Relaxed structures: La2PtPd5

In La2PtPd5, one Pt atom in 4 was replaced by Co or Zn. All runs used one cell of 32 atoms, in which the atoms and the lattice relaxed.

La2PtPd5 (Pbam), relaxed in PBEsol:
{"group": "Pbam", "cell": {"a": 5.876, "b": 11.749, "c": 4.156}, "sites": [["La", "4g", 0.2485, 0.1253, 0], ["Pd", "2b", 0, 0, 0.5], ["Pd", "4g", 0.2483, 0.3755, 0], ["Pd", "4h", 0.0012, 0.7492, 0.5], ["Pt", "2d", 0, 0.5, 0.5]]}

La2PtPd5 (Pbam), relaxed in HSE06:
{"group": "Pbam", "cell": {"a": 5.942, "b": 11.884, "c": 4.201}, "sites": [["La", "4g", 0.2495, 0.1249, 0], ["Pd", "2b", 0, 0, 0.5], ["Pd", "4g", 0.2487, 0.3755, 0], ["Pd", "4h", 0.0001, 0.7489, 0.5], ["Pt", "2d", 0, 0.5, 0.5]]}

Co substituting for Pt in La2PtPd5 (Pbam), 1 in 4, spin-polarized, relaxed in PBEsol:
{"group": "C2/m", "cell": {"a": 11.731, "b": 8.302, "c": 11.73, "beta": 90.19}, "sites": [["Co", "2c", 0, 0, 0.5], ["La", "8j", 0.124, 0.2499, 0.8747], ["La", "8j", 0.1264, 0.2506, 0.3745], ["Pd", "2a", 0, 0, 0], ["Pd", "2b", 0, 0.5, 0], ["Pd", "4i", 0.0008, 0.5, 0.2514], ["Pd", "4i", 0.0019, 0, 0.2547], ["Pd", "4i", 0.2468, 0, 0.4985], ["Pd", "4i", 0.2476, 0, 0.7489], ["Pd", "4i", 0.249, 0.5, 0.7497], ["Pd", "8j", 0.1216, 0.2475, 0.6215], ["Pd", "8j", 0.126, 0.2498, 0.1252], ["Pt", "2d", 0, 0.5, 0.5], ["Pt", "4i", 0.2499, 0, 0]]}

Zn substituting for Pt in La2PtPd5 (Pbam), 1 in 4, relaxed in PBEsol:
{"group": "C2/m", "cell": {"a": 11.706, "b": 8.377, "c": 11.715, "beta": 90.9}, "sites": [["La", "8j", 0.1226, 0.2503, 0.8753], ["La", "8j", 0.1319, 0.2589, 0.3704], ["Pd", "2a", 0, 0, 0], ["Pd", "2b", 0, 0.5, 0], ["Pd", "4i", 0.0014, 0.5, 0.2509], ["Pd", "4i", 0.0059, 0, 0.2562], ["Pd", "4i", 0.2434, 0, 0.7509], ["Pd", "4i", 0.2448, 0, 0.4963], ["Pd", "4i", 0.2471, 0.5, 0.749], ["Pd", "8j", 0.118, 0.2477, 0.62], ["Pd", "8j", 0.1273, 0.2497, 0.1249], ["Pt", "2d", 0, 0.5, 0.5], ["Pt", "4i", 0.2496, 0, 0.0003], ["Zn", "2c", 0, 0, 0.5]]}

Zn substituting for Pt in La2PtPd5 (Pbam), 1 in 4, relaxed in HSE06:
{"group": "C2/m", "cell": {"a": 11.836, "b": 8.481, "c": 11.847, "beta": 91.02}, "sites": [["La", "8j", 0.1228, 0.2505, 0.8759], ["La", "8j", 0.1326, 0.2606, 0.37], ["Pd", "2a", 0, 0, 0], ["Pd", "2b", 0, 0.5, 0], ["Pd", "4i", 0.0011, 0.5, 0.2511], ["Pd", "4i", 0.0063, 0, 0.2571], ["Pd", "4i", 0.243, 0, 0.7514], ["Pd", "4i", 0.2441, 0, 0.4955], ["Pd", "4i", 0.2471, 0.5, 0.7496], ["Pd", "8j", 0.1173, 0.2479, 0.6194], ["Pd", "8j", 0.1274, 0.2498, 0.1248], ["Pt", "2d", 0, 0.5, 0.5], ["Pt", "4i", 0.2494, 0, 0.0003], ["Zn", "2c", 0, 0, 0.5]]}
